Relaxed structures: NiPtCd2Al8

One point defect at a time was put into NiPtCd2Al8: Al vacancy (next to 3 Cd and 1 Pt); Cd vacancy (site 2 of 2). The perfect cell has 24 atoms. Its lattice was held, and the atoms relaxed.

A neutral Al vacancy (next to 3 Cd and 1 Pt) in NiPtCd2Al8 (P2/m), 24-atom cell, relaxed in PBEsol (VASP):
23
Lattice="4.1803 -7.2405 0 4.238 7.2738 0.0216 -4.2006 -2.4252 7.0761" pbc="T T T"
Cd 6.321 -1.827 0.893
Al 3.843 2.581 0.968
Al 4.492 -4.752 1.084
Al 2.107 -1.323 1.199
Al 2.159 -3.67 2.733
Al 4.15 -0.157 2.803
Al 0.072 -0.104 2.777
Al 2.053 3.515 3.018
Ni 2.107 -1.326 3.522
Ni 0.023 2.314 3.472
Pt 4.223 2.332 3.461
Pt -2.109 -1.313 3.649
Al 2.159 -6.076 3.981
Al 0.081 -2.498 4.221
Al 2.065 1.05 4.227
Al 4.12 -2.546 4.267
Al 0.321 -5.229 5.949
Al 2.094 -1.34 5.857
Al -0.228 2.115 5.865
Al -2.127 -0.623 6.079
Cd -0.076 -2.505 7.017
Cd 2.127 1.108 7.04
Cd 0.099 4.755 7.04

A neutral Cd vacancy (site 2 of 2) in NiPtCd2Al8 (P2/m), 24-atom cell, relaxed in PBEsol (VASP):
{"group": "C2/m", "cell": {"a": 14.614, "b": 8.361, "c": 8.579, "beta": 124.26}, "sites": [["Al", "4i", 0.0854, 0.5, 0.8411], ["Al", "4i", 0.1083, 0, 0.8279], ["Al", "4i", 0.1264, 0, 0.3978], ["Al", "4i", 0.1386, 0.5, 0.4326], ["Al", "8j", 0.1128, 0.2472, 0.6053], ["Al", "8j", 0.1142, 0.3065, 0.1442], ["Cd", "2a", 0, 0, 0], ["Cd", "4e", 0.25, 0.25, 0], ["Ni", "2c", 0, 0, 0.5], ["Ni", "2d", 0, 0.5, 0.5], ["Pt", "4f", 0.25, 0.25, 0.5]]}
